Relaxed structures: WNb

Films of WNb with (100) faces were cut to different thicknesses. Each has the bulk's composition, and bare surfaces. The in-plane lattice was held at the bulk's, and all atoms relaxed.

The (100) surface of WNb (Cmmm), 6.4 Å film, relaxed in LDA (VASP):
8
Lattice="4.5166 0 0 0 4.4925 0 0 0 17.78" pbc="T T F"
Nb 2.258 0 6.518
W 0 2.246 6.743
W 0 0 8.043
Nb 2.258 2.246 8.057
Nb 2.258 0 9.723
W 0 2.246 9.737
W 0 0 11.037
Nb 2.258 2.246 11.262

The (100) surface of WNb (Cmmm), 8.0 Å film, relaxed in LDA (VASP):
10
Lattice="4.5166 0 0 0 4.4925 0 0 0 19.3733" pbc="T T F"
Nb 2.258 0 6.548
W 0 2.246 6.76
W 0 0 8.07
Nb 2.258 2.246 8.05
Nb 2.258 0 9.687
W 0 2.246 9.687
W 0 0 11.304
Nb 2.258 2.246 11.323
W 0 2.246 12.613
Nb 2.258 0 12.826

The (100) surface of WNb (Cmmm), 9.6 Å film, relaxed in LDA (VASP):
12
Lattice="4.5166 0 0 0 4.4925 0 0 0 20.9666" pbc="T T F"
Nb 2.258 0 6.521
W 0 2.246 6.736
W 0 0 8.067
Nb 2.258 2.246 8.074
Nb 2.258 0 9.639
W 0 2.246 9.687
W 0 0 11.28
Nb 2.258 2.246 11.327
Nb 2.258 0 12.892
W 0 2.246 12.9
W 0 0 14.231
Nb 2.258 2.246 14.445

The (100) surface of WNb (Cmmm), 11.2 Å film, relaxed in LDA (VASP):
14
Lattice="4.5166 0 0 0 4.4925 0 0 0 22.56" pbc="T T F"
Nb 2.258 0 6.524
W 0 2.246 6.738
W 0 0 8.065
Nb 2.258 2.246 8.057
Nb 2.258 0 9.681
W 0 2.246 9.708
W 0 0 11.28
Nb 2.258 2.246 11.28
Nb 2.258 0 12.879
W 0 2.246 12.852
W 0 0 14.495
Nb 2.258 2.246 14.503
W 0 2.246 15.822
Nb 2.258 0 16.036
